Crystal record: Li4SbVO6 (C2)

This crystal was modelled from Li4SbTaO6 (C2; itself made from Na2IrO3 by substitution) by replacing Ta by V.

Structure relaxed by PBE in the program VASP. Relaxed separately: the machine-learned potential MACE-MPA-0.

Computing times, on virtual CPUs of a shared server
Method | k-points | One run
PBE (VASP) | 5×5×5 | 4.2 min on 2 CPUs
MACE-MPA-0 | n/a | under 1 s on 1 CPU
One run is the wall time to compute the 12-atom cell from scratch, at fixed geometry with those k-points, plus any analysis of its bands, orbitals and charges, which differs between methods.

The spins were started parallel, and another order may lie lower.

Property | PBE | MACE-MPA-0
Band gap (eV) | 0.08 | n/a
Formation energy (eV/atom) | −1.997 | n/a
Spin moment per atom (μB) | 0.17 | n/a
Volume per atom (Å³) | 9.64 | 9.70
Bulk modulus (GPa) | n/a | 92

The PBE gap is so narrow that the bands may be crossed or inverted.

At 0 K, MACE-MPA-0 finds no imaginary vibration at the zone centre.

Monoclinic, C2 (No. 5), with a = 5.271 Å, b = 8.987 Å, c = 5.208 Å, β = 110.4°
Li 2a (0, 0.002, 0), 2b (0, 0.517, 1/2), 2b (0, 0.835, 1/2), 2b (0, 0.154, 1/2)
O 4c (0.251, 0.176, 0.234), 4c (0.253, 0.820, 0.225), 4c (0.223, 0.499, 0.234)
Sb 2a (0, 0.332, 0)
V 2a (0, 0.671, 0)

Li has 6 O at 2.10 to 2.36 Å; V has 6 O at 1.96 to 2.08 Å; Sb has 6 O at 2.02 to 2.04 Å.